Relaxed structures: InGeTe3

Biaxial strain was applied to InGeTe3 in the (0001) plane. Positive strain is tensile. The atoms and the rest of the lattice relaxed, so that the only stress is the imposed one.

InGeTe3 (P-31m), -0.5% biaxial strain in the (0001) plane, relaxed in r2SCAN+rVV10 (VASP):
{"group": "P-31m", "cell": {"a": 7.116, "c": 7.251}, "sites": [["Ge", "2e", 0, 0, 0.1659], ["In", "2c", "1/3", "2/3", 0], ["Te", "6k", 0, 0.3476, 0.2641]]}

InGeTe3 (P-31m), -0.5% biaxial strain in the (0001) plane, relaxed in rev-vdW-DF2 (VASP):
{"group": "P-31m", "cell": {"a": 7.156, "c": 7.154}, "sites": [["Ge", "2e", 0, 0, 0.1701], ["In", "2c", "1/3", "2/3", 0], ["Te", "6k", 0, 0.3491, 0.2714]]}

InGeTe3 (P-31m), +0.5% biaxial strain in the (0001) plane, relaxed in r2SCAN+rVV10 (VASP):
{"group": "P-31m", "cell": {"a": 7.187, "c": 7.194}, "sites": [["Ge", "2e", 0, 0, 0.1673], ["In", "2c", "1/3", "2/3", 0], ["Te", "6k", 0, 0.3461, 0.2641]]}

InGeTe3 (P-31m), +0.5% biaxial strain in the (0001) plane, relaxed in rev-vdW-DF2 (VASP):
{"group": "P-31m", "cell": {"a": 7.228, "c": 7.094}, "sites": [["Ge", "2e", 0, 0, 0.1715], ["In", "2c", "1/3", "2/3", 0], ["Te", "6k", 0, 0.3475, 0.2717]]}

InGeTe3 (P-31m), +1% biaxial strain in the (0001) plane, relaxed in r2SCAN+rVV10 (VASP):
{"group": "P-31m", "cell": {"a": 7.223, "c": 7.168}, "sites": [["Ge", "2e", 0, 0, 0.1679], ["In", "2c", "1/3", "2/3", 0], ["Te", "6k", 0, 0.3453, 0.2641]]}

InGeTe3 (P-31m), +1% biaxial strain in the (0001) plane, relaxed in rev-vdW-DF2 (VASP):
{"group": "P-31m", "cell": {"a": 7.264, "c": 7.061}, "sites": [["Ge", "2e", 0, 0, 0.1723], ["In", "2c", "1/3", "2/3", 0], ["Te", "6k", 0, 0.3467, 0.272]]}

InGeTe3 (P-31m), +1% biaxial strain in the (0001) plane, other dimensions held, relaxed in r2SCAN+rVV10 (VASP):
{"group": "P-31m", "cell": {"a": 7.223, "c": 7.224}, "sites": [["Ge", "2e", 0, 0, 0.1668], ["In", "2c", "1/3", "2/3", 0], ["Te", "6k", 0, 0.3453, 0.2624]]}

InGeTe3 (P-31m), +1% biaxial strain in the (0001) plane, other dimensions held, relaxed in rev-vdW-DF2 (VASP):
{"group": "P-31m", "cell": {"a": 7.264, "c": 7.124}, "sites": [["Ge", "2e", 0, 0, 0.171], ["In", "2c", "1/3", "2/3", 0], ["Te", "6k", 0, 0.3467, 0.2699]]}
